Relaxed structures: WTiC

Biaxial strain was applied to WTiC in the (001) plane. Positive strain is tensile. Indices refer to the conventional cell of the ordered crystal (Pna21). The atoms and the rest of the lattice relaxed, so that the only stress is the imposed one.

WTiC (Pna21), relaxed in PBE (VASP):
{"group": "Pna2_1", "cell": {"a": 5.258, "b": 6.036, "c": 4.772}, "sites": [["C", "4a", 0.2477, 0.1256, 0.9992], ["Ti", "4a", 0.0756, 0.3696, 0.2552], ["W", "4a", 0.0819, 0.8696, 0.2457]]}

WTiC (Pna21), -0.75% biaxial strain in the (001) plane, relaxed in PBE (VASP):
{"group": "Pna2_1", "cell": {"a": 5.218, "b": 5.991, "c": 4.8}, "sites": [["C", "4a", 0.248, 0.1255, 0.9994], ["Ti", "4a", 0.0755, 0.3698, 0.2549], ["W", "4a", 0.0815, 0.8697, 0.2457]]}

WTiC (Pna21), +0.75% biaxial strain in the (001) plane, relaxed in PBE (VASP):
{"group": "Pna2_1", "cell": {"a": 5.297, "b": 6.081, "c": 4.746}, "sites": [["C", "4a", 0.2474, 0.1255, 0.9989], ["Ti", "4a", 0.0757, 0.3694, 0.2555], ["W", "4a", 0.0824, 0.8695, 0.2456]]}

WTiC (Pna21), +1.5% biaxial strain in the (001) plane, relaxed in PBE (VASP):
{"group": "Pna2_1", "cell": {"a": 5.337, "b": 6.126, "c": 4.721}, "sites": [["C", "4a", 0.2472, 0.1256, 0.9986], ["Ti", "4a", 0.0758, 0.3692, 0.2558], ["W", "4a", 0.0825, 0.8695, 0.2456]]}

WTiC (Pna21), +1.5% biaxial strain in the (001) plane, other dimensions held, relaxed in PBE (VASP):
{"group": "Pna2_1", "cell": {"a": 5.337, "b": 6.126, "c": 4.773}, "sites": [["C", "4a", 0.2467, 0.1253, 0.9985], ["Ti", "4a", 0.0755, 0.3693, 0.255], ["W", "4a", 0.0827, 0.8694, 0.2465]]}
